Crystal record: Mo4Ru5Al (P4/mmm)

Mo4Ru5Al was built from Ta4Ru5Al (P4/mmm) by replacing Ta by Mo.

Method
VASP relaxed the cell in r2SCAN, with PBE PAW potentials (Al, Mo_sv, Ru_pv), a 450 eV cutoff, Gaussian smearing of 0.1 eV. A copy was also relaxed with the machine-learned potential PET-OMat-S and BEEF-vdW (VASP).

Computing times, on virtual CPUs of a shared AMD EPYC server
Method | k-points | One run
r2SCAN (VASP) | 11×11×2 | 6.9 min on 4 CPUs
BEEF-vdW (VASP) | 11×11×2 | 3.9 min on 2 CPUs
PET-OMat-S | n/a | under 1 s on 1 CPU
One run is the wall time to compute the 10-atom cell from scratch, at fixed geometry with those k-points, plus any analysis of its bands, orbitals and charges, which differs between methods.

BEEF-vdW is a GGA with nonlocal correlation for dispersion forces, fitted with surface chemistry in mind. The density of states is a broadened average over interpolated bands, and can be 20% or more from the value at the Fermi level itself.

Structure
The crystal is tetragonal (P4/mmm). Its primitive cell in POSCAR format:
Mo4Ru5Al
1.0
2.8315 0 0
0 2.8315 0
0 0 17.9235
Al Ru Mo
1 5 4
Direct
0 0 0.5
0.5 0.5 0
0.5 0.5 0.2068
0.5 0.5 0.7932
0.5 0.5 0.41
0.5 0.5 0.59
0 0 0.1035
0 0 0.8965
0 0 0.312
0 0 0.688

Properties
Property | r2SCAN | PET-OMat-S | BEEF-vdW
Formation energy (eV/atom) | −0.083 | −0.075 | −0.087
Volume per atom (Å³) | 14.37 | 14.57 | 14.67
Bulk modulus (GPa) | n/a | 252 | n/a
Density of states at E_F (states/eV per atom) | 0.93 | n/a | 1.02

It has no band gap in r2SCAN, and the states at the Fermi level are mainly Ru d and Mo d.

Stability
At 0 K, PET-OMat-S finds no imaginary vibration in a supercell of 40 atoms.